Relaxed structures: TiSi3O8

In TiSi3O8, a fraction x of the Si atoms was replaced by Sn. Every composition used one cell of 12 atoms with 3 of these sites, and the atoms and the lattice relaxed.

TiSnSi2O8 (P3m1), unstable to distortion according to a learned potential, relaxed in r2SCAN (VASP):
{"group": "P3m1", "cell": {"a": 5.666, "c": 9.227}, "sites": [["O", "1a", 0, 0, 0.7297], ["O", "1c", "2/3", "1/3", 0.2444], ["O", "3d", 0.3142, 0.1571, 0.4987], ["O", "3d", 0.3597, 0.1798, 0.0105], ["Si", "1a", 0, 0, 0.5552], ["Si", "1c", "2/3", "1/3", 0.0685], ["Sn", "1a", 0, 0, 0.936], ["Ti", "1c", "2/3", "1/3", 0.4385]]}

TiSn2SiO8 (P3m1), unstable to distortion according to a learned potential, relaxed in r2SCAN (VASP):
{"group": "P3m1", "cell": {"a": 5.872, "c": 9.77}, "sites": [["O", "1a", 0, 0, 0.7742], ["O", "1c", "2/3", "1/3", 0.2456], ["O", "3d", 0.3032, 0.1516, 0.9916], ["O", "3d", 0.3446, 0.1723, 0.5023], ["Si", "1a", 0, 0, 0.9394], ["Sn", "1a", 0, 0, 0.5791], ["Sn", "1c", "2/3", "1/3", 0.0491], ["Ti", "1c", "2/3", "1/3", 0.431]]}

TiSn3O8 (P3m1), unstable to distortion according to a learned potential, relaxed in r2SCAN (VASP):
{"group": "P3m1", "cell": {"a": 6.175, "c": 10.058}, "sites": [["O", "1b", "1/3", "2/3", 0.2608], ["O", "1c", "2/3", "1/3", 0.7448], ["O", "3d", 0.0115, 0.5057, 0.4953], ["O", "3d", 0.5005, 0.0011, 0.0037], ["Sn", "1b", "1/3", "2/3", 0.0691], ["Sn", "1c", "2/3", "1/3", 0.5541], ["Sn", "1c", "2/3", "1/3", 0.9349], ["Ti", "1b", "1/3", "2/3", 0.4392]]}
